Relaxed structures: GaAlN2

Biaxial strain was applied to GaAlN2 in the (10-10) plane. Positive strain is tensile. The atoms and the rest of the lattice relaxed, so that the only stress is the imposed one.

GaAlN2 (P3m1), relaxed in BEEF-vdW (VASP):
{"group": "P3m1", "cell": {"a": 3.176, "c": 5.155}, "sites": [["Al", "1b", "1/3", "2/3", 0.4979], ["Ga", "1a", 0, 0, 0.0001], ["N", "1a", 0, 0, 0.3861], ["N", "1b", "1/3", "2/3", 0.8681]]}

GaAlN2 (P3m1), -2.4% biaxial strain in the (10-10) plane, relaxed in r2SCAN (VASP):
{"group": "Cm", "cell": {"a": 5.532, "b": 3.07, "c": 4.974, "beta": 90.04}, "sites": [["Al", "2a", 0.3323, 0, 0.4959], ["Ga", "2a", 0.0015, 0, 0.998], ["N", "2a", 0.0035, 0, 0.3874], ["N", "2a", 0.3293, 0, 0.871]]}

GaAlN2 (P3m1), -2.4% biaxial strain in the (10-10) plane, relaxed in PBEsol (Quantum ESPRESSO):
{"group": "Cm", "cell": {"a": 5.54, "b": 3.072, "c": 4.977, "beta": 90.05}, "sites": [["Al", "2a", 0.3322, 0, 0.4956], ["Ga", "2a", 0.0015, 0, 0.998], ["N", "2a", 0.0038, 0, 0.3867], ["N", "2a", 0.3292, 0, 0.8719]]}

GaAlN2 (P3m1), -2.4% biaxial strain in the (10-10) plane, relaxed in BEEF-vdW (VASP):
{"group": "Cm", "cell": {"a": 5.583, "b": 3.1, "c": 5.031, "beta": 90.05}, "sites": [["Al", "2a", 0.3322, 0, 0.4961], ["Ga", "2a", 0.0016, 0, 0.9983], ["N", "2a", 0.0033, 0, 0.3878], ["N", "2a", 0.3295, 0, 0.87]]}

GaAlN2 (P3m1), -1.2% biaxial strain in the (10-10) plane, relaxed in r2SCAN (VASP):
{"group": "Cm", "cell": {"a": 5.489, "b": 3.108, "c": 5.035, "beta": 90.02}, "sites": [["Al", "2a", 0.3329, 0, 0.497], ["Ga", "2a", 0.0007, 0, 0.999], ["N", "2a", 0.0018, 0, 0.3864], ["N", "2a", 0.3313, 0, 0.87]]}

GaAlN2 (P3m1), -1.2% biaxial strain in the (10-10) plane, relaxed in PBEsol (Quantum ESPRESSO):
{"group": "Cm", "cell": {"a": 5.495, "b": 3.11, "c": 5.038, "beta": 90.02}, "sites": [["Al", "2a", 0.3328, 0, 0.4967], ["Ga", "2a", 0.0007, 0, 0.9991], ["N", "2a", 0.0019, 0, 0.3856], ["N", "2a", 0.3313, 0, 0.8709]]}

GaAlN2 (P3m1), -1.2% biaxial strain in the (10-10) plane, relaxed in BEEF-vdW (VASP):
{"group": "Cm", "cell": {"a": 5.542, "b": 3.138, "c": 5.093, "beta": 90.03}, "sites": [["Al", "2a", 0.3328, 0, 0.4972], ["Ga", "2a", 0.0008, 0, 0.9991], ["N", "2a", 0.0016, 0, 0.3869], ["N", "2a", 0.3315, 0, 0.8691]]}

GaAlN2 (P3m1), +1.2% biaxial strain in the (10-10) plane, relaxed in r2SCAN (VASP):
{"group": "Cm", "cell": {"a": 5.409, "b": 3.183, "c": 5.158, "beta": 90.02}, "sites": [["Al", "2a", 0.1663, 0.5, 0.4987], ["Ga", "2a", 0.0006, 0, 0.0006], ["N", "2a", 0.0018, 0, 0.3847], ["N", "2a", 0.1647, 0.5, 0.8683]]}

GaAlN2 (P3m1), +1.2% biaxial strain in the (10-10) plane, relaxed in PBEsol (Quantum ESPRESSO):
{"group": "Cm", "cell": {"a": 5.411, "b": 3.185, "c": 5.161, "beta": 90.02}, "sites": [["Al", "2a", 0.1662, 0.5, 0.4985], ["Ga", "2a", 0.0006, 0, 0.0007], ["N", "2a", 0.0018, 0, 0.3839], ["N", "2a", 0.1646, 0.5, 0.8692]]}

GaAlN2 (P3m1), +1.2% biaxial strain in the (10-10) plane, relaxed in BEEF-vdW (VASP):
{"group": "Cm", "cell": {"a": 5.465, "b": 3.215, "c": 5.217, "beta": 90.02}, "sites": [["Al", "2a", 0.1662, 0.5, 0.4987], ["Ga", "2a", 0.0007, 0, 0.0008], ["N", "2a", 0.0016, 0, 0.3855], ["N", "2a", 0.1649, 0.5, 0.8673]]}

GaAlN2 (P3m1), +2.4% biaxial strain in the (10-10) plane, relaxed in r2SCAN (VASP):
{"group": "Cm", "cell": {"a": 5.372, "b": 3.221, "c": 5.219, "beta": 90.03}, "sites": [["Al", "2a", 0.1659, 0.5, 0.4992], ["Ga", "2a", 0.0011, 0, 0.0012], ["N", "2a", 0.0035, 0, 0.3842], ["N", "2a", 0.1628, 0.5, 0.8677]]}

GaAlN2 (P3m1), +2.4% biaxial strain in the (10-10) plane, relaxed in PBEsol (Quantum ESPRESSO):
{"group": "Cm", "cell": {"a": 5.372, "b": 3.223, "c": 5.222, "beta": 90.04}, "sites": [["Al", "2a", 0.3342, 0, 0.5008], ["Ga", "2a", 0.4988, 0.5, 0.9987], ["N", "2a", 0.3373, 0, 0.1314], ["N", "2a", 0.4964, 0.5, 0.6168]]}

GaAlN2 (P3m1), +2.4% biaxial strain in the (10-10) plane, relaxed in BEEF-vdW (VASP):
{"group": "Cm", "cell": {"a": 5.431, "b": 3.253, "c": 5.279, "beta": 90.04}, "sites": [["Al", "2a", 0.1659, 0.5, 0.4993], ["Ga", "2a", 0.0012, 0, 0.0012], ["N", "2a", 0.0031, 0, 0.3851], ["N", "2a", 0.1631, 0.5, 0.8667]]}

GaAlN2 (P3m1), +2.4% biaxial strain in the (10-10) plane, other dimensions held, relaxed in r2SCAN (VASP):
{"group": "Cm", "cell": {"a": 5.448, "b": 3.221, "c": 5.219, "beta": 90.0}, "sites": [["Al", "2a", 0.1663, 0.5, 0.4988], ["Ga", "2a", 0.0005, 0, 0.0005], ["N", "2a", 0.0022, 0, 0.3847], ["N", "2a", 0.1643, 0.5, 0.8682]]}

GaAlN2 (P3m1), +2.4% biaxial strain in the (10-10) plane, other dimensions held, relaxed in PBEsol (Quantum ESPRESSO):
{"group": "Cm", "cell": {"a": 5.452, "b": 3.223, "c": 5.222, "beta": 90.0}, "sites": [["Al", "2a", 0.3338, 0, 0.5013], ["Ga", "2a", 0.4993, 0.5, 0.9994], ["N", "2a", 0.3357, 0, 0.1308], ["N", "2a", 0.4978, 0.5, 0.6162]]}

GaAlN2 (P3m1), +2.4% biaxial strain in the (10-10) plane, other dimensions held, relaxed in BEEF-vdW (VASP):
{"group": "Cm", "cell": {"a": 5.502, "b": 3.253, "c": 5.279, "beta": 90.0}, "sites": [["Al", "2a", 0.1662, 0.5, 0.4989], ["Ga", "2a", 0.0008, 0, 0.0006], ["N", "2a", 0.0019, 0, 0.3856], ["N", "2a", 0.1645, 0.5, 0.8672]]}
